Relaxed structures: RuIrGeSi

Films of RuIrGeSi with (110) faces were cut to different thicknesses. Each has the bulk's composition, and bare surfaces. The in-plane lattice was held at the bulk's, and all atoms relaxed.

The (110) surface of RuIrGeSi (P4mm), 4.1 Å film, relaxed in PBEsol:
8
Lattice="4.1005 0 0 0 6.3687 0 0 0 15.0502" pbc="T T F"
Ge 0 4.773 6.42
Si 0 1.582 6.526
Ir 2.05 0.082 6.567
Ru 2.05 3.115 6.551
Ir 0 0.082 8.483
Si 2.05 1.582 8.525
Ru 0 3.115 8.499
Ge 2.05 4.773 8.63

The (110) surface of RuIrGeSi (P4mm), 6.2 Å film, relaxed in PBEsol:
12
Lattice="4.1005 0 0 0 6.3687 0 0 0 17.1005" pbc="T T F"
Ge 0 4.811 6.322
Si 0 1.579 6.436
Ir 2.05 0.241 6.637
Ru 2.05 3.18 6.575
Si 2.05 1.647 8.55
Ru 0 2.911 8.55
Ge 2.05 4.691 8.55
Ir 0 6.156 8.55
Ir 2.05 0.241 10.463
Ru 2.05 3.18 10.526
Si 0 1.579 10.665
Ge 0 4.811 10.778

The (110) surface of RuIrGeSi (P4mm), 8.2 Å film, relaxed in PBEsol:
16
Lattice="4.1005 0 0 0 6.3687 0 0 0 19.1507" pbc="T T F"
Ge 0 4.787 6.33
Si 0 1.55 6.445
Ru 2.05 3.071 6.544
Ir 2.05 0.119 6.667
Si 2.05 1.669 8.525
Ge 2.05 4.703 8.466
Ir 0 0.135 8.618
Ru 0 3.071 8.558
Ir 2.05 0.135 10.533
Si 0 1.669 10.626
Ru 2.05 3.071 10.593
Ge 0 4.703 10.684
Ir 0 0.119 12.483
Ru 0 3.071 12.607
Si 2.05 1.55 12.705
Ge 2.05 4.787 12.82

The (110) surface of RuIrGeSi (P4mm), 10.3 Å film, relaxed in PBEsol:
20
Lattice="4.1005 0 0 0 6.3687 0 0 0 21.201" pbc="T T F"
Ge 0 4.779 6.312
Si 0 1.519 6.407
Ru 2.05 3.034 6.53
Ir 2.05 0.121 6.682
Ge 2.05 4.683 8.423
Si 2.05 1.662 8.531
Ir 0 0.129 8.647
Ru 0 3.062 8.55
Ir 2.05 0.21 10.6
Si 0 1.686 10.6
Ru 2.05 3.147 10.6
Ge 0 4.741 10.6
Ir 0 0.129 12.553
Si 2.05 1.662 12.67
Ru 0 3.062 12.651
Ge 2.05 4.683 12.778
Ir 2.05 0.121 14.519
Ru 2.05 3.034 14.671
Si 0 1.519 14.794
Ge 0 4.779 14.889
